Crystal record: Pr5V2As6 (Pbam)

The starting structure is that of Eu5Sn2As6 (Pbam), with Eu replaced by Pr, and Sn replaced by V.

Method
VASP relaxed the atoms and the lattice in PBE, with PBE PAW potentials (V_pv, As, Pr_3), a 520 eV cutoff, Gaussian smearing of 0.1 eV and 2×2×7 k-points along the computed cell's own vectors. The spins are collinear and spin–orbit coupling is left out, so no moment has an orbital part. An atom's moment is the part within a sphere round it, so the atoms' moments needn't add up to the cell's. In a test, such moments on V to Ni lay typically 0.2 to 0.4 μB from measured ordered moments. In a test, a search of spin orders like the one below ended with antiparallel spins for three in four known antiferromagnets, and with parallel ones for seven in eight ferromagnets.

Computing times, on virtual CPUs of a shared Intel Xeon server
Method | k-points | Work | Runs | Total CPU time
PBE (VASP) | 2×2×7 | 1 cell of 26 atoms, relaxed | 7 | 13 h
A total includes any relaxation, mostly from another method's geometry, and further runs for band edges, spin states, other properties or references, whose cells and meshes can differ.

The 4f electrons of Pr are frozen in the core, as in Pr³⁺, so no computed moment includes theirs. By Hund's rules the free ion has 3.2 μB, from spin and orbit together, and a crystal's field can lower that. The PBE formation energy is against the pure elements, each relaxed by the same method, and has no fitted corrections. In a test on known compounds, such values lay typically 0.05 eV per atom from measured enthalpies, and over 0.18 in one case of ten. It doesn't show whether the crystal is stable against other compounds.

Structure
The crystal is orthorhombic (Pbam). Its 26-atom cell in POSCAR format:
Pr5V2As6
1.0
11.7811 0 0
0 13.6697 0
0 0 4.0885
V As Pr
4 12 10
Direct
0.2902 0.3955 0.5
0.7098 0.6045 0.5
0.7902 0.1045 0.5
0.2098 0.8955 0.5
0.0743 0.4005 0.5
0.9257 0.5995 0.5
0.5743 0.0995 0.5
0.4257 0.9005 0.5
0.1696 0.0792 0.5
0.8304 0.9208 0.5
0.6696 0.4208 0.5
0.3304 0.5792 0.5
0.3604 0.3062 0
0.6396 0.6938 0
0.8604 0.1938 0
0.1396 0.8062 0
0.1155 0.2475 0
0.8845 0.7525 0
0.6155 0.2525 0
0.3845 0.7475 0
0.3642 0.068 0
0.6358 0.932 0
0.8642 0.432 0
0.1358 0.568 0
0 0 0
0.5 0.5 0

Spin moments in μB, without the 4f electrons of Pr, in the same order of atoms:
PBE: 1.80 −1.80 1.80 −1.80 −0.02 0.02 −0.02 0.02 0.03 −0.03 0.03 −0.03 −0.07 0.07 −0.07 0.07 0.04 −0.04 0.04 −0.04 −0.02 0.02 −0.02 0.02 0.00 0.00

Results
Net spin moment of the 26-atom cell, without the 4f electrons of Pr: PBE gives 0.00 μB
Formation energy: PBE gives −0.994 eV/atom
Volume: PBE gives 25.32 Å³ per atom

In PBE the state given has antiparallel spins that cancel, and no gap or one of under 0.1 eV. Its spins started with sizes of 2.5 μB on V. The crystal was first relaxed from a start with parallel spins, and two other patterns of signs were then tried at that geometry. The lower lay 63 meV per atom of V below the first state, so it was relaxed in its turn and is the one given. The first had parallel spins, with a net moment of 8.83 μB for this cell. An order that wasn't tried may lie lower. The relaxation kept the symmetry of the atoms and their starting spins. Any distortions of under 0.02 Å were then averaged out.